Relaxed structures: AgAlSnSe4

In AgAlSnSe4, every Sn atom was replaced by Ti, Zr, Hf or Pb. Each began in the structure of AgAlSnSe4, and the atoms and the lattice relaxed within its symmetry.

AgAlSnSe4 (I-4), relaxed in HSE06 (VASP):
{"group": "I-4", "cell": {"a": 6.014, "c": 10.719}, "sites": [["Ag", "2a", 0, 0, 0], ["Al", "2d", 0, 0.5, 0.75], ["Se", "8g", 0.2373, 0.2439, 0.6415], ["Sn", "2b", 0, 0, 0.5]]}

AgAlSnSe4 (I-4), relaxed in PBEsol (VASP):
{"group": "I-4", "cell": {"a": 5.842, "c": 10.757}, "sites": [["Ag", "2a", 0, 0, 0], ["Al", "2d", 0, 0.5, 0.75], ["Se", "8g", 0.2386, 0.7457, 0.3554], ["Sn", "2b", 0, 0, 0.5]]}

AgAlTiSe4 (I-4), relaxed in PBEsol (VASP):
{"group": "I-4", "cell": {"a": 5.705, "c": 10.802}, "sites": [["Ag", "2a", 0, 0, 0], ["Al", "2d", 0, 0.5, 0.75], ["Se", "8g", 0.2293, 0.7598, 0.364], ["Ti", "2b", 0, 0, 0.5]]}

AgAlTiSe4 (I-4), relaxed in r2SCAN (VASP):
{"group": "I-4", "cell": {"a": 5.872, "c": 10.746}, "sites": [["Ag", "2a", 0, 0, 0], ["Al", "2d", 0, 0.5, 0.75], ["Se", "8g", 0.2277, 0.237, 0.6336], ["Ti", "2b", 0, 0, 0.5]]}

AgAlZrSe4 (I-4), relaxed in PBEsol (VASP):
{"group": "I-4", "cell": {"a": 5.79, "c": 11.164}, "sites": [["Ag", "2a", 0, 0, 0], ["Al", "2d", 0, 0.5, 0.75], ["Se", "8g", 0.2431, 0.7533, 0.3604], ["Zr", "2b", 0, 0, 0.5]]}

AgAlZrSe4 (I-4), relaxed in r2SCAN (VASP):
{"group": "I-4", "cell": {"a": 5.986, "c": 11.049}, "sites": [["Ag", "2a", 0, 0, 0], ["Al", "2d", 0, 0.5, 0.75], ["Se", "8g", 0.2331, 0.251, 0.6369], ["Zr", "2b", 0, 0, 0.5]]}

AgAlHfSe4 (I-4), relaxed in PBEsol (VASP):
{"group": "I-4", "cell": {"a": 5.798, "c": 11.07}, "sites": [["Ag", "2a", 0, 0, 0], ["Al", "2d", 0, 0.5, 0.75], ["Hf", "2b", 0, 0, 0.5], ["Se", "8g", 0.2413, 0.7555, 0.3613]]}

AgAlHfSe4 (I-4), relaxed in r2SCAN (VASP):
{"group": "I-4", "cell": {"a": 5.974, "c": 10.978}, "sites": [["Ag", "2a", 0, 0, 0], ["Al", "2d", 0, 0.5, 0.75], ["Hf", "2b", 0, 0, 0.5], ["Se", "8g", 0.2312, 0.2481, 0.6361]]}

AgAlPbSe4 (I-4), relaxed in PBEsol (VASP):
{"group": "I-4", "cell": {"a": 5.888, "c": 10.91}, "sites": [["Ag", "2a", 0, 0, 0], ["Al", "2d", 0, 0.5, 0.75], ["Pb", "2b", 0, 0, 0.5], ["Se", "8g", 0.2378, 0.2518, 0.1483]]}

AgAlPbSe4 (I-4), relaxed in r2SCAN (VASP):
{"group": "I-4", "cell": {"a": 6.029, "c": 10.919}, "sites": [["Ag", "2a", 0, 0, 0], ["Al", "2d", 0, 0.5, 0.75], ["Pb", "2b", 0, 0, 0.5], ["Se", "8g", 0.246, 0.7492, 0.8543]]}

AgAlTiSe4 (I-4), held on the lattice of AgAlSnSe4, relaxed in HSE06 (VASP):
{"group": "I-4", "cell": {"a": 6.013, "c": 10.721}, "sites": [["Ag", "2a", 0, 0, 0], ["Al", "2d", 0, 0.5, 0.75], ["Se", "8g", 0.2167, 0.2417, 0.6301], ["Ti", "2b", 0, 0, 0.5]]}

AgAlTiSe4 (I-4), held on the lattice of AgAlSnSe4, relaxed in PBEsol (VASP):
{"group": "I-4", "cell": {"a": 5.842, "c": 10.757}, "sites": [["Ag", "2a", 0, 0, 0], ["Al", "2d", 0, 0.5, 0.75], ["Se", "8g", 0.232, 0.2363, 0.6327], ["Ti", "2b", 0, 0, 0.5]]}

AgAlTiSe4 (I-4), held on the lattice of AgAlSnSe4, relaxed in r2SCAN (VASP):
{"group": "I-4", "cell": {"a": 5.979, "c": 10.738}, "sites": [["Ag", "2a", 0, 0, 0], ["Al", "2d", 0, 0.5, 0.75], ["Se", "8g", 0.2212, 0.2418, 0.631], ["Ti", "2b", 0, 0, 0.5]]}
